Crystal record: Sr2PdTeO6 (C2/m)

The starting structure is a calculated one from the Alexandria database (agm004934605).

Our DFT code relaxed the cell in r2SCAN, with our DFT code's soft PAW datasets, plane waves to 500 eV, Gaussian smearing of 0.02 eV. That geometry also served for the hybrid HSE06 (VASP).

Computing times, on virtual CPUs of a shared AMD EPYC server
Method | k-points | One run
r2SCAN (our DFT code) | 5×5×5 | 53 s on 1 CPU
mBJ (VASP) | 5×5×5 | not given
TASK (VASP) | 5×5×5 | not given
LC-ωPBE+SOC (our DFT code) | 3×3×3 | 5.7 min on 2 CPUs
HSE06 (VASP) | 3×3×3 | not given
HSE06+BSE (VASP) | 5×5×5 | not given
One run is the wall time to compute the 10-atom cell from scratch, at fixed geometry with those k-points, plus any analysis of its bands, orbitals and charges, which differs between methods. The time of a method with +BSE in its name includes its semilocal bands and screening, but not the run whose gap it borrows.

Spin-orbit coupling is left out of the properties listed below, though the crystal holds Te. For the thermal conductivity, force constants were fitted to randomly displaced supercells, with k-meshes of their own, for the phonons' Boltzmann equation with three-phonon, four-phonon and isotope scattering. The crystal is perfect, ordered and at its 0 K volume, and conduction and scattering by electrons are left out. With r2SCAN or PBEsol, half of about 90 measured crystals came within a fifth and nine in ten within a factor of 2, not counting the softest and most anharmonic, for which no value is given. Heat that tunnels between modes is added, by Wigner's formula. A learned potential lacks long-range dipole forces, and is typically 10 to 25% from DFT.

The crystal is monoclinic (C2/m). Its primitive cell in JSON:
{"lattice_angstrom": [[5.3812, -2.7031, 0.0207], [5.3812, 2.7031, 0.0207], [-1.7234, 0.0, 4.747]], "species": ["O", "O", "O", "O", "O", "O", "Sr", "Sr", "Pd", "Te"], "fractional": [[0.3264, 0.3264, 0.2307], [0.6736, 0.6736, 0.7693], [0.8221, 0.321, 0.3115], [0.1779, 0.679, 0.6885], [0.679, 0.1779, 0.6885], [0.321, 0.8221, 0.3115], [0.2308, 0.2308, 0.7157], [0.7692, 0.7692, 0.2843], [0.0, 0.0, 0.0], [0.5, 0.5, 0.5]]}

Property | r2SCAN | HSE06
Band gap (eV) | 1.74 | 3.21
Formation energy (eV/atom) | −1.975 | n/a
Volume per atom (Å³) | 13.83 | n/a
Mean lattice thermal conductivity at 300 K (W/(m K)) | 8.11 | n/a

In r2SCAN the gap is direct; the valence edge is mainly O p and Pd d; the conduction edge is mainly Pd d and O p. LC-ωPBE typically makes a semiconductor's gap 4.5 eV too wide. The hybrid LC-ωPBE+SOC in our DFT code disagrees on the band gap, giving 8.91 eV. The machine-learned potential PET-OMAD-S disagrees on the mean lattice thermal conductivity at 300 K, giving 5.57 W/(m K). Excitons were added by the Bethe-Salpeter equation (HSE06+BSE, in VASP), on r2SCAN bands moved rigidly to the gap of HSE06. In tests, such excitons' binding energies lay 10 to 90% above those of published calculations. The ions are held still. In a polar crystal their screening weakens the real binding, at times severalfold if it is well under 1 eV. In HSE06+BSE, the lowest direct exciton's binding energy is 1.92 eV. The binding energy counts from the smallest direct gap, and that exciton is dark or weak.

At 0 K, r2SCAN finds no imaginary vibration at the zone centre.